Relaxed structures: Sc2TaC2

In Sc2TaC2, a fraction x of the C atoms was replaced by B. Every composition used one cell of 10 atoms with 4 of these sites, and the atoms and the lattice relaxed.

Sc2TaC2 (C2/c), relaxed in r2SCAN+D3(BJ)-ATM:
{"group": "C2/c", "cell": {"a": 5.57, "b": 9.733, "c": 5.586, "beta": 107.8}, "sites": [["C", "8f", 0.2332, 0.4207, 0.498], ["Sc", "4e", 0, 0.0812, 0.75], ["Sc", "4e", 0, 0.2418, 0.25], ["Ta", "4e", 0, 0.4409, 0.75]]}

Sc2TaC2 (C2/c), relaxed in HSEsol:
{"group": "C2/c", "cell": {"a": 5.538, "b": 9.684, "c": 5.554, "beta": 107.82}, "sites": [["C", "8f", 0.2338, 0.4204, 0.4978], ["Sc", "4e", 0, 0.0808, 0.75], ["Sc", "4e", 0, 0.2421, 0.25], ["Ta", "4e", 0, 0.4409, 0.75]]}

Sc4Ta2BC3 (P1), relaxed in PBEsol:
10
Lattice="-2.8192 4.9021 -0.0088 -2.773 -4.8758 0.0055 1.7225 -0.0158 5.3409" pbc="T T T"
C -1.49 0.789 0.004
Sc -2.378 -4.106 1.305
Ta -2.341 -0.599 1.311
Sc -2.362 2.563 1.321
C -0.622 -0.784 2.677
B -3.239 0.814 2.669
Sc -1.532 -2.48 4.04
Ta -1.464 0.564 4.018
Sc -1.541 4.067 4.012
C -2.381 -0.777 5.33

Sc4Ta2BC3 (P1), relaxed in HSE06:
10
Lattice="-2.8389 4.9426 -0.0051 -2.7935 -4.9167 0.0031 1.7336 -0.0124 5.3705" pbc="T T T"
C -1.504 0.789 0.005
Sc -2.388 -4.148 1.31
Ta -2.36 -0.585 1.322
Sc -2.38 2.578 1.335
C -0.629 -0.781 2.695
B -3.26 0.812 2.686
Ta -1.485 0.56 4.036
Sc -1.552 4.118 4.036
Sc -1.543 -2.499 4.061
C -2.394 -0.776 5.358

Sc4Ta2BC3 (P1), relaxed in HSEsol:
10
Lattice="-2.821 4.9067 -0.0065 -2.7763 -4.8812 0.0028 1.7243 -0.0129 5.3371" pbc="T T T"
C -1.493 0.785 0.004
Sc -2.375 -4.115 1.3
Ta -2.344 -0.588 1.312
Sc -2.364 2.56 1.325
C -0.622 -0.778 2.677
B -3.24 0.806 2.667
Sc -1.532 -2.48 4.036
Ta -1.473 0.561 4.011
Sc -1.542 4.082 4.011
C -2.38 -0.772 5.324

Sc2TaBC (C2), relaxed in PBEsol:
{"group": "C2", "cell": {"a": 5.626, "b": 9.929, "c": 5.662, "beta": 108.4}, "sites": [["B", "4c", 0.2302, 0.4166, 0.2521], ["C", "4c", 0.2334, 0.5807, 0.7494], ["Sc", "2a", 0, 0.2348, 0], ["Sc", "2a", 0, 0.9232, 0], ["Sc", "2b", 0, 0.088, 0.5], ["Sc", "2b", 0, 0.7485, 0.5], ["Ta", "2a", 0, 0.5656, 0], ["Ta", "2b", 0, 0.4452, 0.5]]}

Sc2TaBC (C2), relaxed in r2SCAN+D3(BJ)-ATM:
{"group": "C2", "cell": {"a": 5.66, "b": 10.0, "c": 5.69, "beta": 108.42}, "sites": [["B", "4c", 0.2285, 0.4172, 0.2525], ["C", "4c", 0.2326, 0.5803, 0.749], ["Sc", "2a", 0, 0.2349, 0], ["Sc", "2a", 0, 0.9234, 0], ["Sc", "2b", 0, 0.0877, 0.5], ["Sc", "2b", 0, 0.7489, 0.5], ["Ta", "2a", 0, 0.5642, 0], ["Ta", "2b", 0, 0.446, 0.5]]}

Sc2TaBC (C2), relaxed in HSE06:
{"group": "C2", "cell": {"a": 5.666, "b": 10.049, "c": 5.696, "beta": 108.59}, "sites": [["B", "4c", 0.2278, 0.4172, 0.2527], ["C", "4c", 0.2331, 0.5809, 0.7485], ["Sc", "2a", 0, 0.2351, 0], ["Sc", "2a", 0, 0.9241, 0], ["Sc", "2b", 0, 0.0864, 0.5], ["Sc", "2b", 0, 0.7484, 0.5], ["Ta", "2a", 0, 0.563, 0], ["Ta", "2b", 0, 0.447, 0.5]]}

Sc2TaBC (C2), relaxed in HSEsol:
{"group": "C2", "cell": {"a": 5.629, "b": 9.976, "c": 5.662, "beta": 108.63}, "sites": [["B", "4c", 0.2282, 0.417, 0.2527], ["C", "4c", 0.2335, 0.5809, 0.7486], ["Sc", "2a", 0, 0.2349, 0], ["Sc", "2a", 0, 0.9237, 0], ["Sc", "2b", 0, 0.0872, 0.5], ["Sc", "2b", 0, 0.7481, 0.5], ["Ta", "2a", 0, 0.5639, 0], ["Ta", "2b", 0, 0.4463, 0.5]]}

Sc4Ta2B3C (P1), relaxed in r2SCAN:
10
Lattice="-2.8949 5.0508 -0.0311 -2.845 -5.022 0.0154 1.7797 -0.0344 5.4977" pbc="T T T"
C -4.201 -0.783 -0.006
Ta -2.471 -0.629 1.34
Sc -2.408 2.643 1.314
Sc -2.38 -4.225 1.368
B -0.673 -0.835 2.732
B -3.274 0.836 2.751
Sc -1.515 4.16 4.124
Sc -1.525 -2.556 4.162
Ta -1.568 0.564 4.157
B 0.214 0.796 5.467

Sc4Ta2B3C (P1), relaxed in PBEsol:
10
Lattice="-2.868 4.9826 -0.0323 -2.8191 -4.9545 0.0156 1.7643 -0.0348 5.4585" pbc="T T T"
C -4.171 -0.778 -0.004
Ta -2.451 -0.644 1.325
Sc -2.387 2.604 1.301
Sc -2.356 -4.154 1.354
B -0.659 -0.824 2.714
B -3.253 0.832 2.729
Sc -1.51 -2.52 4.135
Ta -1.556 0.577 4.131
Sc -1.497 4.09 4.094
B 0.227 0.784 5.429

Sc4Ta2B3C (P1), relaxed in HSE06:
10
Lattice="-2.8888 5.0591 -0.034 -2.8395 -5.0306 0.0105 1.7835 -0.0333 5.4857" pbc="T T T"
C -4.196 -0.79 -0.014
Ta -2.462 -0.621 1.336
Sc -2.401 2.646 1.309
Sc -2.376 -4.239 1.364
B -0.662 -0.841 2.727
B -3.262 0.84 2.739
Sc -1.518 -2.557 4.144
Ta -1.558 0.559 4.142
Sc -1.507 4.176 4.11
B 0.218 0.804 5.454

Sc4Ta2B3C (P1), relaxed in HSEsol:
10
Lattice="-2.8697 5.0176 -0.0367 -2.8206 -4.9892 0.0111 1.7739 -0.035 5.4531" pbc="T T T"
C -4.171 -0.784 -0.014
Ta -2.447 -0.627 1.325
Sc -2.386 2.625 1.297
Sc -2.358 -4.198 1.355
B -0.657 -0.834 2.711
B -3.24 0.834 2.72
Sc -1.505 -2.536 4.122
Ta -1.547 0.563 4.118
Sc -1.493 4.131 4.083
B 0.222 0.793 5.42

Sc2TaB2 (C2/c), relaxed in PBEsol:
{"group": "C2/c", "cell": {"a": 5.739, "b": 9.999, "c": 5.799, "beta": 108.08}, "sites": [["B", "8f", 0.2291, 0.4183, 0.0047], ["Sc", "4e", 0, 0.0859, 0.25], ["Sc", "4e", 0, 0.2438, 0.75], ["Ta", "4e", 0, 0.4352, 0.25]]}

Sc2TaB2 (C2/c), relaxed in r2SCAN+D3(BJ)-ATM:
{"group": "C2/c", "cell": {"a": 5.778, "b": 10.079, "c": 5.823, "beta": 108.0}, "sites": [["B", "8f", 0.2276, 0.4188, 0.005], ["Sc", "4e", 0, 0.0852, 0.25], ["Sc", "4e", 0, 0.2434, 0.75], ["Ta", "4e", 0, 0.4366, 0.25]]}

Sc2TaB2 (C2/c), relaxed in HSE06:
{"group": "C2/c", "cell": {"a": 5.796, "b": 10.152, "c": 5.829, "beta": 108.02}, "sites": [["B", "8f", 0.2277, 0.4181, 0.5048], ["Sc", "4e", 0, 0.0823, 0.75], ["Sc", "4e", 0, 0.2434, 0.25], ["Ta", "4e", 0, 0.4388, 0.75]]}

Sc2TaB2 (C2/c), relaxed in HSEsol:
{"group": "C2/c", "cell": {"a": 5.755, "b": 10.069, "c": 5.794, "beta": 108.11}, "sites": [["B", "8f", 0.2279, 0.4182, 0.5048], ["Sc", "4e", 0, 0.0835, 0.75], ["Sc", "4e", 0, 0.2435, 0.25], ["Ta", "4e", 0, 0.4376, 0.75]]}
